Relaxed structures: C28H24N2O4S4

Hydrostatic pressure was applied to C28H24N2O4S4. The atoms and the lattice relaxed at each pressure.

C28H24N2O4S4 (P-1), relaxed in r2SCAN+D3(BJ):
{"group": "P-1", "cell": {"a": 4.725, "b": 11.023, "c": 12.613, "alpha": 72.32, "beta": 85.37, "gamma": 87.49}, "sites": [["C", "2i", 0.0484, 0.5114, 0.301], ["C", "2i", 0.052, 0.4292, 0.2381], ["C", "2i", 0.0857, 0.9437, 0.5069], ["C", "2i", 0.112, 0.8639, 0.4404], ["C", "2i", 0.1424, 0.3798, 0.7441], ["C", "2i", 0.1524, 0.5206, 0.849], ["C", "2i", 0.2329, 0.3234, 0.2732], ["C", "2i", 0.2868, 0.2124, 0.9968], ["C", "2i", 0.3081, 0.7641, 0.4764], ["C", "2i", 0.3278, 0.0186, 0.1657], ["C", "2i", 0.3678, 0.3253, 0.3667], ["C", "2i", 0.431, 0.764, 0.5724], ["C", "2i", 0.4464, 0.3177, 0.9078], ["C", "2i", 0.486, 0.123, 0.0757], ["H", "2i", 0.0081, 0.1234, 0.6317], ["H", "2i", 0.1304, 0.2563, 0.0435], ["H", "2i", 0.1679, 0.1583, 0.956], ["H", "2i", 0.1839, 0.0587, 0.2192], ["H", "2i", 0.1974, 0.9643, 0.1293], ["H", "2i", 0.2682, 0.249, 0.2341], ["H", "2i", 0.359, 0.92, 0.9721], ["H", "2i", 0.3651, 0.6954, 0.4325], ["H", "2i", 0.3902, 0.8218, 0.8861], ["H", "2i", 0.4061, 0.723, 0.1442], ["H", "2i", 0.4356, 0.626, 0.0538], ["H", "2i", 0.4726, 0.9517, 0.2188], ["N", "2i", 0.2561, 0.4052, 0.8346], ["O", "2i", 0.1999, 0.2858, 0.7148], ["O", "2i", 0.2258, 0.5676, 0.9171], ["S", "2i", 0.2644, 0.4594, 0.4079], ["S", "2i", 0.3026, 0.8912, 0.617]]}

C28H24N2O4S4 (P-1), relaxed in r2SCAN+rVV10:
{"group": "P-1", "cell": {"a": 4.701, "b": 11.023, "c": 12.565, "alpha": 72.23, "beta": 85.21, "gamma": 87.71}, "sites": [["C", "2i", 0.0482, 0.5112, 0.3016], ["C", "2i", 0.0519, 0.4294, 0.2381], ["C", "2i", 0.0849, 0.9435, 0.5069], ["C", "2i", 0.1098, 0.8636, 0.4403], ["C", "2i", 0.1434, 0.3802, 0.7433], ["C", "2i", 0.1531, 0.5202, 0.8491], ["C", "2i", 0.2335, 0.3238, 0.2729], ["C", "2i", 0.2881, 0.2124, 0.9965], ["C", "2i", 0.3059, 0.7639, 0.4763], ["C", "2i", 0.3273, 0.0183, 0.1662], ["C", "2i", 0.3685, 0.3255, 0.3667], ["C", "2i", 0.4298, 0.7637, 0.5725], ["C", "2i", 0.4495, 0.3179, 0.907], ["C", "2i", 0.4874, 0.1227, 0.0754], ["H", "2i", 0.0114, 0.1237, 0.632], ["H", "2i", 0.1312, 0.2563, 0.0436], ["H", "2i", 0.1678, 0.1583, 0.9555], ["H", "2i", 0.1832, 0.0585, 0.2202], ["H", "2i", 0.1948, 0.964, 0.1299], ["H", "2i", 0.2691, 0.2498, 0.2331], ["H", "2i", 0.3573, 0.9203, 0.9729], ["H", "2i", 0.3622, 0.695, 0.4321], ["H", "2i", 0.3873, 0.822, 0.8864], ["H", "2i", 0.4026, 0.7227, 0.1454], ["H", "2i", 0.4311, 0.6259, 0.0544], ["H", "2i", 0.4722, 0.9511, 0.2194], ["N", "2i", 0.2578, 0.4054, 0.8341], ["O", "2i", 0.2003, 0.2864, 0.7136], ["O", "2i", 0.227, 0.5672, 0.9176], ["S", "2i", 0.2647, 0.4588, 0.4087], ["S", "2i", 0.3028, 0.8911, 0.6171]]}

C28H24N2O4S4 (P-1), at 1 GPa, relaxed in r2SCAN+rVV10:
{"group": "P-1", "cell": {"a": 4.58, "b": 10.815, "c": 12.347, "alpha": 72.9, "beta": 84.38, "gamma": 88.73}, "sites": [["C", "2i", 0.0485, 0.5148, 0.3004], ["C", "2i", 0.0512, 0.4319, 0.2348], ["C", "2i", 0.085, 0.9429, 0.5076], ["C", "2i", 0.1116, 0.8606, 0.4403], ["C", "2i", 0.1415, 0.3753, 0.7444], ["C", "2i", 0.1568, 0.5181, 0.8522], ["C", "2i", 0.2324, 0.3249, 0.2687], ["C", "2i", 0.2863, 0.2053, 0.9992], ["C", "2i", 0.3098, 0.7609, 0.4768], ["C", "2i", 0.3252, 0.0104, 0.1708], ["C", "2i", 0.3674, 0.3267, 0.3642], ["C", "2i", 0.4317, 0.763, 0.5745], ["C", "2i", 0.4535, 0.3133, 0.9079], ["C", "2i", 0.4906, 0.117, 0.0777], ["H", "2i", 0.0102, 0.1286, 0.6326], ["H", "2i", 0.1238, 0.2487, 0.0481], ["H", "2i", 0.1635, 0.1485, 0.9582], ["H", "2i", 0.1793, 0.0512, 0.2269], ["H", "2i", 0.1862, 0.954, 0.1353], ["H", "2i", 0.2684, 0.2501, 0.2272], ["H", "2i", 0.3491, 0.9257, 0.9724], ["H", "2i", 0.3702, 0.6908, 0.4319], ["H", "2i", 0.381, 0.8248, 0.8845], ["H", "2i", 0.3968, 0.7271, 0.1473], ["H", "2i", 0.4219, 0.629, 0.0534], ["H", "2i", 0.4734, 0.9434, 0.2232], ["N", "2i", 0.2583, 0.4012, 0.8364], ["O", "2i", 0.1967, 0.2794, 0.7138], ["O", "2i", 0.2357, 0.5672, 0.9208], ["S", "2i", 0.2643, 0.4615, 0.4086], ["S", "2i", 0.3014, 0.8926, 0.6196]]}

C28H24N2O4S4 (P-1), at 3 GPa, relaxed in r2SCAN+D3(BJ):
{"group": "P-1", "cell": {"a": 4.467, "b": 10.542, "c": 12.143, "alpha": 73.84, "beta": 83.26, "gamma": 89.74}, "sites": [["C", "2i", 0.049, 0.5186, 0.2982], ["C", "2i", 0.0514, 0.4333, 0.2308], ["C", "2i", 0.0863, 0.9426, 0.5088], ["C", "2i", 0.1185, 0.8568, 0.441], ["C", "2i", 0.1388, 0.3697, 0.7463], ["C", "2i", 0.1575, 0.517, 0.856], ["C", "2i", 0.231, 0.3243, 0.2638], ["C", "2i", 0.2823, 0.1984, 0.0025], ["C", "2i", 0.3194, 0.7576, 0.4783], ["C", "2i", 0.3222, 0.0025, 0.1748], ["C", "2i", 0.3646, 0.3267, 0.3607], ["C", "2i", 0.4361, 0.7632, 0.5774], ["C", "2i", 0.4547, 0.3088, 0.9089], ["C", "2i", 0.4921, 0.1121, 0.0799], ["H", "2i", 0.0021, 0.1353, 0.6322], ["H", "2i", 0.1149, 0.2418, 0.0533], ["H", "2i", 0.1568, 0.1383, 0.962], ["H", "2i", 0.175, 0.0436, 0.2336], ["H", "2i", 0.1764, 0.944, 0.1401], ["H", "2i", 0.2679, 0.248, 0.2208], ["H", "2i", 0.342, 0.9298, 0.9724], ["H", "2i", 0.3777, 0.8264, 0.8825], ["H", "2i", 0.3875, 0.6855, 0.4333], ["H", "2i", 0.3948, 0.7322, 0.1491], ["H", "2i", 0.4149, 0.6317, 0.0528], ["H", "2i", 0.4738, 0.9353, 0.2252], ["N", "2i", 0.2556, 0.397, 0.8396], ["O", "2i", 0.1938, 0.2709, 0.7155], ["O", "2i", 0.242, 0.5694, 0.924], ["S", "2i", 0.2624, 0.4643, 0.4076], ["S", "2i", 0.2991, 0.8959, 0.6229]]}

C28H24N2O4S4 (P-1), at 3 GPa, relaxed in r2SCAN+rVV10:
{"group": "P-1", "cell": {"a": 4.449, "b": 10.569, "c": 12.099, "alpha": 73.63, "beta": 83.34, "gamma": 89.92}, "sites": [["C", "2i", 0.0471, 0.5176, 0.2995], ["C", "2i", 0.0497, 0.4335, 0.2312], ["C", "2i", 0.0851, 0.9423, 0.5087], ["C", "2i", 0.1138, 0.8569, 0.4408], ["C", "2i", 0.1417, 0.3711, 0.7448], ["C", "2i", 0.1609, 0.5167, 0.8556], ["C", "2i", 0.2308, 0.3249, 0.2637], ["C", "2i", 0.2851, 0.1989, 0.0017], ["C", "2i", 0.3148, 0.7577, 0.4781], ["C", "2i", 0.3222, 0.0028, 0.175], ["C", "2i", 0.3654, 0.3268, 0.361], ["C", "2i", 0.4342, 0.7632, 0.5772], ["C", "2i", 0.4596, 0.3091, 0.9076], ["C", "2i", 0.4945, 0.112, 0.0794], ["H", "2i", 0.0092, 0.1348, 0.6324], ["H", "2i", 0.1179, 0.2426, 0.0526], ["H", "2i", 0.1574, 0.1392, 0.9612], ["H", "2i", 0.1731, 0.945, 0.1405], ["H", "2i", 0.1765, 0.0443, 0.2341], ["H", "2i", 0.2686, 0.2494, 0.2198], ["H", "2i", 0.3399, 0.9302, 0.973], ["H", "2i", 0.373, 0.8269, 0.883], ["H", "2i", 0.3804, 0.6856, 0.4328], ["H", "2i", 0.391, 0.732, 0.1508], ["H", "2i", 0.4071, 0.6318, 0.0542], ["H", "2i", 0.4733, 0.9349, 0.2258], ["N", "2i", 0.2603, 0.3978, 0.8383], ["O", "2i", 0.1958, 0.2728, 0.7136], ["O", "2i", 0.2453, 0.5687, 0.9243], ["S", "2i", 0.2627, 0.463, 0.4089], ["S", "2i", 0.2994, 0.8954, 0.6229]]}
